Relaxed structures: AlP3

In AlP3, every Al atom was replaced by Mg or Ga. Each began in the structure of AlP3, and the atoms and the lattice relaxed within its symmetry.

AlP3 (R-3m), relaxed in optPBE-vdW (VASP):
{"group": "R-3m", "cell": {"a": 7.196, "c": 9.436}, "sites": [["Al", "6c", 0, 0, 0.2342], ["P", "18h", 0.0213, 0.5107, 0.2241]]}

MgP3 (R-3m), relaxed in r2SCAN (our DFT code):
{"group": "R-3m", "cell": {"a": 7.604, "c": 9.453}, "sites": [["Mg", "6c", 0, 0, 0.2585], ["P", "18h", 0.0214, 0.5107, 0.2052]]}

MgP3 (R-3m), relaxed in PBEsol (our DFT code):
{"group": "R-3m", "cell": {"a": 7.579, "c": 8.973}, "sites": [["Mg", "6c", 0, 0, 0.2489], ["P", "18h", 0.0227, 0.5114, 0.2125]]}

MgP3 (R-3m), relaxed in optPBE-vdW (VASP):
{"group": "R-3m", "cell": {"a": 7.636, "c": 9.484}, "sites": [["Mg", "6c", 0, 0, 0.2559], ["P", "18h", 0.0206, 0.5103, 0.2076]]}

GaP3 (R-3m), relaxed in r2SCAN (our DFT code):
{"group": "R-3m", "cell": {"a": 7.134, "c": 9.711}, "sites": [["Ga", "6c", 0, 0, 0.2207], ["P", "18h", 0.0228, 0.5114, 0.2219]]}

GaP3 (R-3m), relaxed in PBEsol (our DFT code):
{"group": "R-3m", "cell": {"a": 7.08, "c": 9.376}, "sites": [["Ga", "6c", 0, 0, 0.2248], ["P", "18h", 0.0217, 0.5109, 0.226]]}

GaP3 (R-3m), relaxed in optPBE-vdW (VASP):
{"group": "R-3m", "cell": {"a": 7.223, "c": 9.911}, "sites": [["Ga", "6c", 0, 0, 0.2195], ["P", "18h", 0.0239, 0.5119, 0.2219]]}

MgP3 (R-3m), held on the lattice of AlP3, relaxed in r2SCAN (our DFT code):
{"group": "R-3m", "cell": {"a": 7.141, "c": 9.307}, "sites": [["Mg", "6c", 0, 0, 0.2774], ["P", "18h", 0.0051, 0.5026, 0.2073]]}

MgP3 (R-3m), held on the lattice of AlP3, relaxed in PBEsol (our DFT code):
{"group": "R-3m", "cell": {"a": 7.093, "c": 9.095}, "sites": [["Mg", "6c", 0, 0, 0.2735], ["P", "18h", 0.0042, 0.5021, 0.2143]]}

MgP3 (R-3m), held on the lattice of AlP3, relaxed in optPBE-vdW (VASP):
{"group": "R-3m", "cell": {"a": 7.196, "c": 9.438}, "sites": [["Mg", "6c", 0, 0, 0.276], ["P", "18h", 0.0049, 0.5024, 0.2085]]}
